BaScB2O6 (R-3)

The starting structure is a calculated one from the Alexandria database (agm002137149).

How was it computed?
PBEsol: plane-wave DFT (our DFT code), gave the structure
SevenNet-0: machine-learned potential, relaxed for itself
r2SCAN: meta-GGA DFT (our DFT code), relaxed for itself

Computing times, on virtual CPUs of a shared AMD EPYC server
Method | k-points | One run
PBEsol (our DFT code) | 7×7×7 | 9.9 s on 1 CPU
r2SCAN (our DFT code) | 7×7×7 | 20 s on 1 CPU
OFR2 (VASP) | 7×7×7 | not given
SevenNet-0 | n/a | under 1 s on 1 CPU
One run is the wall time to compute the 10-atom cell from scratch, at fixed geometry with those k-points, plus any analysis of its bands, orbitals and charges, which differs between methods.

The density of states is a broadened average over interpolated bands, and can be 20% or more from the value at the Fermi level itself.

Where are the atoms?
The crystal is trigonal (R-3). Its primitive cell in fractional coordinates:
a, b, c = 5.164, 5.164, 6.328 Å; α, β, γ = 114.08°, 114.08°, 60°
B 0.7593 0.7593 0.2779
B 0.2407 0.2407 0.7221
O 0.5763 0.6354 0.2721
O 0.4237 0.3646 0.7279
O 0.6354 0.0605 0.2721
O 0.3646 0.9395 0.7279
O 0.0605 0.5763 0.2721
O 0.9395 0.4237 0.7279
Sc 0.5 0.5 0.5
Ba 0 0 0

What does the calculation predict?
Property | PBEsol | SevenNet-0 | r2SCAN
Formation energy (eV/atom) | −2.762 | −2.775 | −2.922
Volume per atom (Å³) | 12.89 | 13.63 | 13.09
Bulk modulus (GPa) | 82 | 69 | 85
Density of states at E_F (states/eV per atom) | 0.54 | n/a | 0.47
Shear modulus (GPa) | 27 | 25 | 28
Debye temperature from elasticity (K) | 374 | 366 | 387
Highest phonon at Γ (cm⁻¹) | 1264 | 1070 | 1280

It has no band gap in PBEsol, and the states at the Fermi level are mainly O p. The hybrid HSE06 in the program VASP has no result, as it failed a test of convergence.

What is known of its stability?
At 0 K, PBEsol finds no imaginary vibration at the zone centre.